ZrTiSe2S2 (P21/m)

ZrTiSe2S2 was modelled from ZrTiSe4 (C2/m) by making a 2 + 2 superlattice of Se and S (100) planes ({0001} on the underlying hexagonal axes).

How was it computed?
The geometry is from r2SCAN+D3(BJ) (our DFT code, 500 eV cutoff) under symmetry constraints. Values from the hybrid HSE06+D3(BJ) (our DFT code) and rVV10 (our DFT code) follow a separate relaxation.

Computing times, on virtual CPUs of a shared AMD EPYC server
Method | k-points | One run
r2SCAN+D3(BJ) (our DFT code) | 9×5×3 | 69 s on 1 CPU
r2SCAN+D3(BJ) (GPAW) | 9×5×3 | not given
rVV10 (our DFT code) | 9×5×3 | 57 s on 1 CPU
HSE06+D3(BJ) (our DFT code) | 9×5×3 | 72 s on 6 CPUs
One run is the wall time to compute the 12-atom cell from scratch, at fixed geometry with those k-points, plus any analysis of its bands, orbitals and charges, which differs between methods.

The formation energy's elemental references include the S8 molecule. HSE06+D3(BJ) (our DFT code): In tests on layered crystals, this functional made a layer's own lattice about 1% too small, and put the layers about 3% too close.

Where are the atoms?
The crystal is monoclinic (P21/m). Its primitive cell in POSCAR format:
ZrTiSe2S2
1.0
3.6087 0 0
0 6.2496 -0.0005
0 -0.0392 11.8936
Ti S Se Zr
2 4 4 2
Direct
0.5 0.4996 0.0091
0 0.0004 0.491
0 0.3502 0.1235
0.5 0.1498 0.3765
0 0.6812 0.3715
0.5 0.8188 0.1285
0.5 0.8423 0.6217
0 0.6577 0.8783
0.5 0.1764 0.8768
0 0.3236 0.6232
0 0.0011 0.0152
0.5 0.4989 0.4848

What does the calculation predict?
Band gap (eV): r2SCAN+D3(BJ) gives 0.26, HSE06+D3(BJ) gives 0.48, rVV10 gives 0.03
Formation energy (eV/atom): r2SCAN+D3(BJ) gives −1.567, HSE06+D3(BJ) gives −1.549, rVV10 gives −1.370
Volume per atom (Å³): r2SCAN+D3(BJ) gives 22.35, HSE06+D3(BJ) gives 20.88, rVV10 gives 22.88

The r2SCAN+D3(BJ) gap is so narrow that the bands may be crossed or inverted. The tight-binding model GFN1-xTB has no result, as it relaxes the crystal to another structure.